Relaxed structures: HgZnS2

The amount of Ga in HgZnS2 was varied, by putting it in place of one Hg atom in cells of 36 and 16 atoms. In each cell the atoms and the lattice relaxed.

Ga substituting for Hg in HgZnS2 (P3m1), 11.1% Ga, relaxed in PBEsol (VASP):
{"group": "R3m", "cell": {"a": 11.812, "c": 19.734}, "sites": [["Ga", "3a", 0, 0, 0.273], ["Hg", "3a", 0, 0, 0.6199], ["Hg", "3a", 0, 0, 0.9461], ["Hg", "18c", 0.0011, 0.3399, 0.2823], ["S", "3a", 0, 0, 0.0746], ["S", "3a", 0, 0, 0.3932], ["S", "3a", 0, 0, 0.7454], ["S", "9b", 0.1042, 0.2085, 0.2321], ["S", "9b", 0.1082, 0.2164, 0.5571], ["S", "9b", 0.1087, 0.5544, 0.5617], ["S", "18c", 0.0004, 0.332, 0.0766], ["Zn", "9b", 0.1094, 0.2188, 0.1125], ["Zn", "9b", 0.1104, 0.5552, 0.4451], ["Zn", "9b", 0.1106, 0.2212, 0.4396]]}

Ga substituting for Hg in HgZnS2 (P3m1), 25% Ga, relaxed in PBEsol (VASP):
16
Lattice="-3.9212 -0.0008 -6.6051 3.9212 -0.0008 -6.6051 3.9212 -6.7723 -0.0011" pbc="T T T"
S 4.014 -4.582 -10.877
S 1.961 -1.016 -10.81
Hg 1.961 -5.665 -9.798
Hg -0.057 -2.248 -9.788
S 5.882 -5.632 -7.509
S 1.961 -5.65 -7.296
S -0.02 -2.265 -7.269
S 3.941 -2.265 -7.269
Zn 1.961 -1.111 -6.686
Zn -0.01 -4.537 -6.625
Zn 3.932 -4.537 -6.625
Zn -1.961 -1.117 -6.55
S 1.961 -1.111 -4.376
S 3.828 -4.581 -4.271
Ga 1.961 -5.627 -3.361
Hg 0.057 -2.248 -3.183
